Relaxed structures: Zr2GeSiO8

One point defect at a time was put into Zr2GeSiO8: O vacancy (site 2 of 4); O vacancy (site 4 of 4); Zr vacancy (site 2 of 2). The perfect cell has 24 atoms. Its lattice was held, and the atoms relaxed.

A neutral O vacancy (site 2 of 4) in Zr2GeSiO8 (Cmm2), 24-atom cell, relaxed in PBE (GPAW):
23
Lattice="4.5946 4.6059 0 -4.6401 4.6287 0 4.6173 -0.0114 6.128" pbc="T T T"
Zr -0.133 4.727 0.066
Zr 0.038 9.151 0.099
O -1.728 3.373 0.264
O -3.073 5.981 0.268
O 1.217 6.326 0.264
O -1.393 7.664 0.268
O 3.542 5.656 1.246
O 0.936 3.661 1.526
Si 2.391 6.804 1.53
Si 2.284 2.316 1.628
O -0.995 5.587 1.733
O 1.404 1.487 2.934
O 3.111 3.198 2.934
O 1.399 6.082 2.857
O 3.11 7.798 2.857
Ge 4.79 4.411 2.97
Ge -0.019 4.614 2.979
O 0.818 3.779 4.416
O 3.786 5.412 4.365
O 3.773 0.831 4.545
Zr 2.309 2.291 4.554
Zr 2.32 6.875 4.578
O 5.522 3.68 4.661

A neutral O vacancy (site 4 of 4) in Zr2GeSiO8 (Cmm2), 24-atom cell, relaxed in PBE (GPAW):
23
Lattice="4.5946 4.6059 0 -4.6401 4.6287 0 4.6173 -0.0114 6.128" pbc="T T T"
O -1.487 3.192 0.117
O 1.399 6.085 0.117
O 1.437 1.519 0.178
O 3.079 3.165 0.178
Zr -0.081 4.676 0.188
Zr 4.474 4.726 0.18
O 3.483 5.715 1.505
Si 2.273 6.922 1.467
O 0.993 8.198 1.482
Si 2.232 2.368 1.565
O -1.004 5.596 1.633
O 0.938 3.659 1.652
O 1.408 1.39 2.857
O 3.208 3.194 2.857
O 1.321 6.077 2.931
O 3.116 7.875 2.931
Ge -0.055 4.65 3.071
Ge 5.085 4.117 3.222
O 3.715 0.889 4.498
Zr 2.235 2.365 4.487
O 0.791 3.806 4.497
O 3.81 5.388 4.549
Zr 2.446 6.749 4.536

A neutral Zr vacancy (site 2 of 2) in Zr2GeSiO8 (Cmm2), 24-atom cell, spin-polarized, relaxed in PBE (GPAW):
23
Lattice="4.5946 4.6059 0 -4.6401 4.6287 0 4.6173 -0.0114 6.128" pbc="T T T"
Zr -0.023 4.617 0.032
O -1.486 3.15 0.216
O 1.441 6.084 0.216
O 1.436 1.439 0.374
O 3.159 3.167 0.374
Si 2.297 2.303 1.601
O 0.955 3.642 1.647
O -1.001 5.593 1.647
O 3.607 5.591 1.601
Si 2.274 6.92 1.607
O 0.942 8.249 1.601
O 1.357 6.001 2.809
O 3.192 7.84 2.809
O 1.405 1.409 2.914
O 3.189 3.197 2.914
Ge 4.595 4.606 2.938
Ge -0.023 4.617 3.007
O 3.75 0.854 4.436
O 0.845 3.752 4.436
O 5.382 3.82 4.433
O 3.807 5.391 4.433
Zr 2.297 2.303 4.573
Zr -0.023 4.617 6.103
